Relaxed structures: NiMn

Films of NiMn with (10-10) faces were cut to different thicknesses. Each has the bulk's composition, and bare surfaces. Indices refer to the conventional cell of the ordered crystal (R-3m). On the cubic axes of the simpler crystal in which Mn and Ni aren't told apart, (10-10) is of the type {211}. The in-plane lattice was held at the bulk's, and all atoms relaxed.

The (10-10) surface of NiMn (R-3m), 3.5 Å film, relaxed in PBEsol (doubtful):
10
Lattice="12.1454 0 0 0 2.4231 0 0 0 15.7978" pbc="T T F"
Mn 2.045 1.212 6.576
Ni 8.06 1.212 6.654
Ni 4.087 0 7.089
Mn 10.032 0 7.403
Ni 0 1.212 7.899
Mn 6.073 1.212 7.899
Mn 2.113 0 8.395
Ni 8.058 0 8.708
Ni 4.085 1.212 9.144
Mn 10.1 1.212 9.222

The (10-10) surface of NiMn (R-3m), 4.9 Å film, relaxed in PBEsol (doubtful):
14
Lattice="12.1454 0 0 0 2.4231 0 0 0 17.1967" pbc="T T F"
Ni 8.242 1.212 6.558
Mn 2.147 1.212 6.672
Ni 4.094 0 7.3
Mn 10.152 0 7.447
Ni 0.033 1.212 7.668
Mn 6.103 1.212 7.852
Mn 2.024 0 8.598
Ni 8.097 0 8.598
Mn 10.091 1.212 9.345
Ni 4.016 1.212 9.529
Mn 6.042 0 9.75
Ni 12.1 0 9.897
Mn 1.902 1.212 10.525
Ni 7.952 1.212 10.638

The (10-10) surface of NiMn (R-3m), 6.3 Å film, relaxed in PBEsol (doubtful):
18
Lattice="12.1454 0 0 0 2.4231 0 0 0 18.5956" pbc="T T F"
Ni 8.101 1.212 6.649
Mn 2.083 1.212 6.679
Ni 4.102 0 7.202
Mn 10.065 0 7.355
Ni 12.12 1.212 7.667
Mn 6.111 1.212 7.934
Mn 2.072 0 8.564
Ni 8.077 0 8.73
Ni 4.048 1.212 9.298
Mn 10.121 1.212 9.298
Ni 0.02 0 9.865
Mn 6.025 0 10.032
Mn 1.986 1.212 10.661
Ni 8.123 1.212 10.928
Mn 10.178 0 11.24
Ni 3.995 0 11.394
Mn 6.014 1.212 11.917
Ni 12.141 1.212 11.947

The (10-10) surface of NiMn (R-3m), 7.7 Å film, relaxed in PBEsol (doubtful):
22
Lattice="12.1454 0 0 0 2.4231 0 0 0 19.9945" pbc="T T F"
Ni 8.143 1.212 6.579
Mn 2.077 1.212 6.669
Ni 4.089 0 7.2
Mn 10.102 0 7.355
Ni 12.144 1.212 7.769
Mn 6.098 1.212 7.943
Mn 2.048 0 8.562
Ni 8.091 0 8.613
Ni 4.045 1.212 9.291
Mn 10.15 1.212 9.291
Ni 0 0 9.997
Mn 6.073 0 9.997
Mn 1.996 1.212 10.704
Ni 8.101 1.212 10.703
Ni 4.054 0 11.381
Mn 10.098 0 11.432
Mn 6.048 1.212 12.052
Ni 0.002 1.212 12.225
Mn 2.043 0 12.64
Ni 8.057 0 12.794
Mn 10.069 1.212 13.326
Ni 4.003 1.212 13.416
